Computed properties of PbSrRu2O6 (Imm2)

PbSrRu2O6 was built from BaSrRu2O6 (Imm2; itself made from SrRuO3 by substitution) by replacing Ba by Pb.

How was it computed?
VASP relaxed the cell in PBE, with PBE PAW potentials (O, Sr_sv, Ru_pv, Pb_d), a 520 eV cutoff, Gaussian smearing of 0.1 eV. That geometry also served for r2SCAN (VASP). A copy was also relaxed with the machine-learned potential SevenNet-l3i5.

Computing times, on virtual CPUs of a shared server
Method | k-points | One run
PBE (VASP) | 8×8×8 | 2.9 min on 8 CPUs
r2SCAN (VASP) | 8×8×8 | 5.6 min on 8 CPUs
SevenNet-l3i5 | n/a | under 1 s on 1 CPU
One run is the wall time to compute the 10-atom cell from scratch, at fixed geometry with those k-points, plus any analysis of its bands, orbitals and charges, which differs between methods.

PBE often misses the gap of magnetic compounds like this one. Bulk PbSrRu2O6 was computed with parallel spins. At its relaxed geometry under PBE, one antiparallel start ends about 85 meV per magnetic atom higher, and no other order was tried.

Where are the atoms?
The crystal is orthorhombic, Imm2 (No. 44), with a = 5.597 Å, b = 7.892 Å, c = 5.687 Å. Its sites are O 8e (0.248, 0.211, 0.248), 2a (0, 0, 0.567), 2b (0, 1/2, 0.433); Sr 2b (1/2, 0, 0.496); Ru 4d (0, 0.250, 0.500); Pb 2a (0, 0, 0.011).

What is known of its stability?
At 0 K, SevenNet-l3i5 finds it unstable, with imaginary vibration in a supercell of 80 atoms (down to 56i cm⁻¹).

What does the calculation predict?
Method | Formation energy (eV/atom) | Spin moment per atom (μB) | Volume per atom (Å³) | Bulk modulus (GPa)
PBE | −1.390 | 0.37 | 12.56 | n/a
SevenNet-l3i5 | −1.350 | n/a | 12.67 | 167
r2SCAN | n/a | 0.40 | n/a | n/a

It has no band gap in PBE, and the states at the Fermi level are mainly Ru d and O p.